Crystal record: TlInBi2F8 (Cm)

TlInBi2F8 was derived from TlBiF4 (P21; itself made from SnF2 by substitution) by replacing 50% of the Tl by In in an ordered pattern.

We optimised the atoms and lattice with plane-wave PBE in VASP, keeping the symmetry. We then ran the hybrid HSE06@PBE (GPAW) on the result. For comparison we relaxed it with the machine-learned potential SevenNet-0.

Computing times, on virtual CPUs of a shared server
Method | k-points | One run
PBE (VASP) | 5×5×3 | not given
mBJ (VASP) | 5×5×3 | not given
HSE06@PBE (GPAW) | 3×3×2 | 3.1 min on 4 CPUs
SevenNet-0 | n/a | under 1 s on 1 CPU
One run is the wall time to compute the 12-atom cell from scratch, at fixed geometry with those k-points, plus any analysis of its bands, orbitals and charges, which differs between methods.

The relaxed crystal lies within 0.1 Å of the higher symmetry Cmm2. In a test of crystals so near a higher symmetry, about one in twenty had stopped over 1 meV per atom short of its minimum. The HSE06@PBE k-mesh misses a band edge, which was reached by a step of 0.10 eV along the PBE bands. Spin-orbit coupling is left out of the properties listed below, though the crystal holds Bi and Tl.

Property | Method and value
Band gap (eV) | PBE gives 3.32, HSE06@PBE gives 4.25
Formation energy (eV/atom) | PBE gives −2.188, SevenNet-0 gives −2.175
Volume per atom (Å³) | PBE gives 22.35, SevenNet-0 gives 22.56
Harmonic-mean electron mass (m_e) | PBE gives 0.863

In PBE the gap is indirect; the valence edge is mainly F p and In s; the conduction edge is mainly Bi p and F p.

At 0 K, SevenNet-0 finds almost no stiffness against one strain.

{"space_group": "Cm (No. 8)", "abc_angstrom": [8.058, 8.123, 8.195], "angles": [90, 90.15, 90], "sites": [["F", "2a", 0.7855, 0, 0.6007], ["F", "4b", 0.0004, 0.3219, 0.8057], ["F", "4b", 0.0003, 0.2844, 0.3953], ["F", "2a", 0.1831, 0, 0.1944], ["F", "2a", 0.2138, 0, 0.6003], ["F", "2a", 0.8163, 0, 0.1925], ["In", "2a", 0.5, 0, 0.1246], ["Tl", "2a", 0.0002, 0, 0.886], ["Bi", "2a", 0.9996, 0, 0.3903], ["Bi", "2a", 0.4999, 0, 0.6092]]}